Relaxed structures: HfTiN

Films of HfTiN with (010) faces were cut to different thicknesses. Each has the bulk's composition, and bare surfaces. Indices refer to the conventional cell of the ordered crystal (Cmmm). The in-plane lattice was held at the bulk's, and all atoms relaxed.

The (010) surface of HfTiN (Cmmm), 3.7 Å film, relaxed in r2SCAN (VASP):
6
Lattice="3.1421 0 0 0 7.0203 0 0 0 16.1124" pbc="T T F"
Hf 0 0 6.636
N 1.571 0 8.056
Ti 1.571 2.16 8.056
N 0 3.51 8.056
Ti 1.571 4.86 8.056
Hf 0 0 9.476

The (010) surface of HfTiN (Cmmm), 7.5 Å film, relaxed in r2SCAN (VASP):
12
Lattice="3.1421 0 0 0 7.0203 0 0 0 19.8492" pbc="T T F"
Hf 0 0 6.677
Ti 1.571 2.134 7.983
N 0 3.51 7.952
Ti 1.571 4.886 7.983
N 1.571 0 8.132
Hf 0 0 9.641
Hf 0 3.51 10.208
N 1.571 3.51 11.717
N 0 0 11.897
Ti 1.571 1.376 11.866
Ti 1.571 5.644 11.866
Hf 0 3.51 13.172

The (010) surface of HfTiN (Cmmm), 11.2 Å film, relaxed in r2SCAN (VASP):
18
Lattice="3.1421 0 0 0 7.0203 0 0 0 23.5861" pbc="T T F"
Hf 0 0 6.63
Ti 1.571 2.141 8.013
N 0 3.51 7.973
Ti 1.571 4.879 8.013
N 1.571 0 8.08
Hf 0 0 9.603
Hf 0 3.51 10.233
N 0 0 11.793
Ti 1.571 1.396 11.793
N 1.571 3.51 11.793
Ti 1.571 5.624 11.793
Hf 0 3.51 13.353
Hf 0 0 13.983
N 1.571 0 15.507
Ti 1.571 2.141 15.574
N 0 3.51 15.613
Ti 1.571 4.879 15.574
Hf 0 0 16.956

The (010) surface of HfTiN (Cmmm), 14.9 Å film, relaxed in r2SCAN (VASP):
24
Lattice="3.1421 0 0 0 7.0203 0 0 0 27.323" pbc="T T F"
Hf 0 0 6.626
Ti 1.571 2.141 7.998
N 0 3.51 7.957
Ti 1.571 4.879 7.998
N 1.571 0 8.075
Hf 0 0 9.603
Hf 0 3.51 10.217
N 0 0 11.794
Ti 1.571 1.392 11.801
N 1.571 3.51 11.767
Ti 1.571 5.628 11.801
Hf 0 3.51 13.332
Hf 0 0 13.991
Ti 1.571 2.118 15.522
N 0 3.51 15.529
Ti 1.571 4.903 15.522
N 1.571 0 15.556
Hf 0 0 17.106
Hf 0 3.51 17.72
N 1.571 3.51 19.248
Ti 1.571 1.369 19.325
Ti 1.571 5.651 19.325
N 0 0 19.366
Hf 0 3.51 20.697
